Relaxed structures: Co3Ni2Si10

Biaxial strain was applied to Co3Ni2Si10 in the (100) plane. Positive strain is tensile. Indices refer to the conventional cell of the ordered crystal (Immm). On the cubic axes of the simpler crystal in which Co and Ni aren't told apart, (100) is of the type {110}. The atoms and the rest of the lattice relaxed, so that the only stress is the imposed one.

Co3Ni2Si10 (Immm), -1% biaxial strain in the (100) plane, relaxed in PBE (Quantum ESPRESSO):
{"group": "Immm", "cell": {"a": 3.823, "b": 5.327, "c": 18.849}, "sites": [["Co", "2a", 0, 0, 0], ["Co", "4i", 0, 0, 0.3988], ["Ni", "4i", 0, 0, 0.2007], ["Si", "4h", 0, 0.2501, 0.5], ["Si", "8l", 0, 0.2516, 0.3015], ["Si", "8l", 0, 0.2534, 0.0979]]}

Co3Ni2Si10 (Immm), -2% biaxial strain in the (100) plane, relaxed in PBE (Quantum ESPRESSO):
{"group": "Immm", "cell": {"a": 3.852, "b": 5.273, "c": 18.658}, "sites": [["Co", "2a", 0, 0, 0], ["Co", "4i", 0, 0, 0.3989], ["Ni", "4i", 0, 0, 0.2006], ["Si", "4h", 0, 0.2524, 0.5], ["Si", "8l", 0, 0.2536, 0.3015], ["Si", "8l", 0, 0.2554, 0.098]]}

Co3Ni2Si10 (Immm), -3% biaxial strain in the (100) plane, relaxed in PBE (Quantum ESPRESSO):
{"group": "Immm", "cell": {"a": 3.882, "b": 5.219, "c": 18.468}, "sites": [["Co", "2a", 0, 0, 0], ["Co", "4i", 0, 0, 0.399], ["Ni", "4i", 0, 0, 0.2006], ["Si", "4h", 0, 0.2546, 0.5], ["Si", "8l", 0, 0.2555, 0.3015], ["Si", "8l", 0, 0.2573, 0.098]]}

Co3Ni2Si10 (Immm), -3% biaxial strain in the (100) plane, other dimensions held, relaxed in PBE (Quantum ESPRESSO):
{"group": "Immm", "cell": {"a": 3.793, "b": 5.219, "c": 18.468}, "sites": [["Co", "2a", 0, 0, 0], ["Co", "4i", 0, 0, 0.3989], ["Ni", "4i", 0, 0, 0.2006], ["Si", "4h", 0, 0.252, 0.5], ["Si", "8l", 0, 0.2531, 0.3014], ["Si", "8l", 0, 0.2548, 0.0981]]}
